Relaxed structures: YRuZn2

Films of YRuZn2 with (100) faces were cut to different thicknesses. Each has the bulk's composition, and bare surfaces. Indices refer to the conventional cell of the ordered crystal (I4/mmm). On the tetragonal axes of the simpler crystal in which Y and Ru aren't told apart, (100) is of the type {110}. The in-plane lattice was held at the bulk's, and all atoms relaxed.

The (100) surface of YRuZn2 (I4/mmm), 4.0 Å film, relaxed in r2SCAN:
8
Lattice="8.1911 0 0 0 4.0424 0 0 0 15.0085" pbc="T T F"
Y 4.096 2.021 5.835
Zn 1.621 0 6.744
Zn 6.57 0 6.744
Ru 0 2.021 7.384
Ru 4.096 0 7.625
Zn 2.475 2.021 8.265
Zn 5.716 2.021 8.265
Y 0 0 9.174

The (100) surface of YRuZn2 (I4/mmm), 4.0 Å film, relaxed in PBEsol:
8
Lattice="8.1006 0 0 0 4.0152 0 0 0 15.0085" pbc="T T F"
Y 4.05 2.008 5.867
Zn 1.601 0 6.717
Zn 6.5 0 6.717
Ru 0 2.008 7.355
Ru 4.05 0 7.653
Zn 2.449 2.008 8.291
Zn 5.651 2.008 8.291
Y 0 0 9.142

The (100) surface of YRuZn2 (I4/mmm), 6.0 Å film, relaxed in r2SCAN:
12
Lattice="8.1911 0 0 0 4.0424 0 0 0 17.017" pbc="T T F"
Zn 1.657 0 6.21
Zn 6.534 0 6.21
Ru 0 2.021 6.511
Y 4.096 2.021 6.547
Y 0 0 8.508
Ru 4.096 0 8.508
Zn 1.992 2.021 8.508
Zn 6.2 2.021 8.508
Ru 0 2.021 10.506
Y 4.096 2.021 10.47
Zn 1.657 0 10.807
Zn 6.534 0 10.807

The (100) surface of YRuZn2 (I4/mmm), 6.0 Å film, relaxed in PBEsol:
12
Lattice="8.1006 0 0 0 4.0152 0 0 0 17.017" pbc="T T F"
Zn 1.653 0 6.235
Zn 6.448 0 6.235
Ru 0 2.008 6.549
Y 4.05 2.008 6.554
Y 0 0 8.508
Ru 4.05 0 8.508
Zn 1.979 2.008 8.508
Zn 6.122 2.008 8.508
Ru 0 2.008 10.468
Y 4.05 2.008 10.463
Zn 1.653 0 10.782
Zn 6.448 0 10.782

The (100) surface of YRuZn2 (I4/mmm), 8.0 Å film, relaxed in r2SCAN:
16
Lattice="8.1911 0 0 0 4.0424 0 0 0 19.0255" pbc="T T F"
Y 4.096 2.021 6.085
Zn 1.685 0 6.431
Zn 6.507 0 6.431
Ru 0 2.021 6.668
Ru 4.096 0 7.967
Zn 2.095 2.021 8.11
Zn 6.096 2.021 8.11
Y 0 0 8.828
Y 4.096 2.021 10.198
Zn 2 0 10.916
Zn 6.191 0 10.916
Ru 0 2.021 11.058
Ru 4.096 0 12.358
Zn 2.411 2.021 12.594
Zn 5.78 2.021 12.594
Y 0 0 12.941

The (100) surface of YRuZn2 (I4/mmm), 8.0 Å film, relaxed in PBEsol:
16
Lattice="8.1006 0 0 0 4.0152 0 0 0 19.0255" pbc="T T F"
Y 4.05 2.008 6.184
Zn 1.68 0 6.457
Zn 6.421 0 6.457
Ru 0 2.008 6.69
Ru 4.05 0 8.065
Zn 2.057 2.008 8.201
Zn 6.044 2.008 8.201
Y 0 0 8.798
Y 4.05 2.008 10.228
Zn 1.993 0 10.825
Zn 6.107 0 10.825
Ru 0 2.008 10.961
Ru 4.05 0 12.335
Zn 2.371 2.008 12.568
Zn 5.73 2.008 12.568
Y 0 0 12.841
